Relaxed structures: NbRu2Al

In NbRu2Al, one Al atom in 8 was replaced by Si or Ge. All runs used one cell of 32 atoms, in which the atoms and the lattice relaxed.

NbRu2Al (Fm-3m), relaxed in r2SCAN+rVV10+SOC:
{"group": "Fm-3m", "cell": {"a": 6.141}, "sites": [["Al", "4b", 0, 0, 0.5], ["Nb", "4a", 0, 0, 0], ["Ru", "8c", 0.25, 0.25, 0.25]]}

NbRu2Al (Fm-3m), relaxed in HSE12s:
{"group": "Fm-3m", "cell": {"a": 6.11}, "sites": [["Al", "4b", 0, 0, 0.5], ["Nb", "4a", 0, 0, 0], ["Ru", "8c", 0.25, 0.25, 0.25]]}

Si substituting for Al in NbRu2Al (Fm-3m), 1 in 8, relaxed in r2SCAN:
{"group": "Fm-3m", "cell": {"a": 12.284}, "sites": [["Al", "4a", 0, 0, 0], ["Al", "24d", 0, 0.25, 0.25], ["Nb", "8c", 0.25, 0.25, 0.25], ["Nb", "24e", 0, 0, 0.2499], ["Ru", "32f", 0.1239, 0.1239, 0.3761], ["Ru", "32f", 0.1252, 0.1252, 0.1252], ["Si", "4b", 0, 0, 0.5]]}

Si substituting for Al in NbRu2Al (Fm-3m), 1 in 8, relaxed in PBEsol:
{"group": "Fm-3m", "cell": {"a": 12.229}, "sites": [["Al", "4a", 0, 0, 0], ["Al", "24d", 0, 0.25, 0.25], ["Nb", "8c", 0.25, 0.25, 0.25], ["Nb", "24e", 0, 0, 0.2498], ["Ru", "32f", 0.1239, 0.1239, 0.3761], ["Ru", "32f", 0.1252, 0.1252, 0.1252], ["Si", "4b", 0, 0, 0.5]]}

Si substituting for Al in NbRu2Al (Fm-3m), 1 in 8, relaxed in r2SCAN+rVV10+SOC:
{"group": "Fm-3m", "cell": {"a": 12.257}, "sites": [["Al", "4a", 0, 0, 0], ["Al", "24d", 0, 0.25, 0.25], ["Nb", "8c", 0.25, 0.25, 0.25], ["Nb", "24e", 0, 0, 0.2498], ["Ru", "32f", 0.1239, 0.1239, 0.3761], ["Ru", "32f", 0.1252, 0.1252, 0.1252], ["Si", "4b", 0, 0, 0.5]]}

Si substituting for Al in NbRu2Al (Fm-3m), 1 in 8, relaxed in HSE06:
{"group": "Fm-3m", "cell": {"a": 12.224}, "sites": [["Al", "4a", 0, 0, 0], ["Al", "24d", 0, 0.25, 0.25], ["Nb", "8c", 0.25, 0.25, 0.25], ["Nb", "24e", 0, 0, 0.2498], ["Ru", "32f", 0.1239, 0.1239, 0.3761], ["Ru", "32f", 0.1252, 0.1252, 0.1252], ["Si", "4b", 0, 0, 0.5]]}

Si substituting for Al in NbRu2Al (Fm-3m), 1 in 8, relaxed in HSE12s:
{"group": "Fm-3m", "cell": {"a": 12.194}, "sites": [["Al", "4a", 0, 0, 0], ["Al", "24d", 0, 0.25, 0.25], ["Nb", "8c", 0.25, 0.25, 0.25], ["Nb", "24e", 0, 0, 0.2498], ["Ru", "32f", 0.1239, 0.1239, 0.3761], ["Ru", "32f", 0.1252, 0.1252, 0.1252], ["Si", "4b", 0, 0, 0.5]]}

Ge substituting for Al in NbRu2Al (Fm-3m), 1 in 8, relaxed in r2SCAN:
{"group": "Fm-3m", "cell": {"a": 12.301}, "sites": [["Al", "4a", 0, 0, 0], ["Al", "24d", 0, 0.25, 0.25], ["Ge", "4b", 0, 0, 0.5], ["Nb", "8c", 0.25, 0.25, 0.25], ["Nb", "24e", 0, 0, 0.2495], ["Ru", "32f", 0.125, 0.125, 0.125], ["Ru", "32f", 0.1251, 0.1251, 0.3749]]}

Ge substituting for Al in NbRu2Al (Fm-3m), 1 in 8, relaxed in PBEsol:
{"group": "Fm-3m", "cell": {"a": 12.245}, "sites": [["Al", "4a", 0, 0, 0], ["Al", "24d", 0, 0.25, 0.25], ["Ge", "4b", 0, 0, 0.5], ["Nb", "8c", 0.25, 0.25, 0.25], ["Nb", "24e", 0, 0, 0.2495], ["Ru", "32f", 0.125, 0.125, 0.125], ["Ru", "32f", 0.125, 0.125, 0.375]]}

Ge substituting for Al in NbRu2Al (Fm-3m), 1 in 8, relaxed in r2SCAN+rVV10+SOC:
{"group": "Fm-3m", "cell": {"a": 12.274}, "sites": [["Al", "4a", 0, 0, 0], ["Al", "24d", 0, 0.25, 0.25], ["Ge", "4b", 0, 0, 0.5], ["Nb", "8c", 0.25, 0.25, 0.25], ["Nb", "24e", 0, 0, 0.2495], ["Ru", "32f", 0.125, 0.125, 0.125], ["Ru", "32f", 0.125, 0.125, 0.375]]}

Ge substituting for Al in NbRu2Al (Fm-3m), 1 in 8, relaxed in HSE06:
{"group": "Fm-3m", "cell": {"a": 12.241}, "sites": [["Al", "4a", 0, 0, 0], ["Al", "24d", 0, 0.25, 0.25], ["Ge", "4b", 0, 0, 0.5], ["Nb", "8c", 0.25, 0.25, 0.25], ["Nb", "24e", 0, 0, 0.2495], ["Ru", "32f", 0.125, 0.125, 0.125], ["Ru", "32f", 0.125, 0.125, 0.375]]}

Ge substituting for Al in NbRu2Al (Fm-3m), 1 in 8, relaxed in HSE12s:
{"group": "Fm-3m", "cell": {"a": 12.211}, "sites": [["Al", "4a", 0, 0, 0], ["Al", "24d", 0, 0.25, 0.25], ["Ge", "4b", 0, 0, 0.5], ["Nb", "8c", 0.25, 0.25, 0.25], ["Nb", "24e", 0, 0, 0.2495], ["Ru", "32f", 0.125, 0.125, 0.125], ["Ru", "32f", 0.125, 0.125, 0.375]]}
